OsNi5 (Cmmm)

OsNi5 was modelled from FePt5 (Cmmm) by replacing Fe by Os, then replacing Pt by Ni.

r2SCAN: meta-GGA DFT, gave the structure
PBEsol: plane-wave DFT, relaxed for itself
MACE-MPA-0: machine-learned potential, relaxed for itself
HSE06: hybrid DFT, relaxed for itself

Computing times, on virtual CPUs of a shared AMD EPYC server
Method | k-points | One run
r2SCAN | 9×9×9 | 57 s on 1 CPU
PBEsol | 9×9×9 | 40 s on 1 CPU
r2SCAN+rVV10 | 9×9×9 | 47 s on 1 CPU
HSE06 | 7×7×7 | 59 s on 4 CPUs
MACE-MPA-0 | n/a | under 1 s on 1 CPU
One run is the wall time to compute the 6-atom cell from scratch, at fixed geometry with those k-points, plus any analysis of its bands, orbitals and charges, which differs between methods.

The properties listed below are for a state with no moment on Ni. HSE06 tends to make a metal's bands too wide and its moments too large, so a GGA is often nearer to measurement. The density of states is a broadened average over interpolated bands, and can be 20% or more from the value at the Fermi level itself.

The crystal is orthorhombic (Cmmm). Its primitive cell in extended XYZ format, in Å:
6
Lattice="1.7715 -5.2891 0 1.7715 5.2891 0 0 0 3.536" pbc="T T T"
Os 0 0 0
Ni 1.771 0 1.768
Ni 1.771 -1.742 0
Ni 1.771 1.742 0
Ni 1.771 -3.52 1.768
Ni 1.771 3.52 1.768

Property | r2SCAN | PBEsol | MACE-MPA-0 | HSE06
Formation energy (eV/atom) | 0.141 | 0.083 | 0.089 | 0.327
Volume per atom (Å³) | 11.04 | 10.96 | 11.56 | 11.02
Bulk modulus (GPa) | n/a | 262 | 233 | 244
Density of states at E_F (states/eV per atom) | 1.32 | 1.38 | n/a | n/a
Shear modulus (GPa) | n/a | 119 | 107 | 109
Debye temperature from elasticity (K) | n/a | 468 | 446 | 447
Highest phonon at Γ (cm⁻¹) | 280 | 284 | 242 | 276

It has no band gap in r2SCAN, and the states at the Fermi level are mainly Ni d and Os d.

At 0 K, r2SCAN finds no imaginary vibration at the zone centre. In r2SCAN it is unstable against its elements.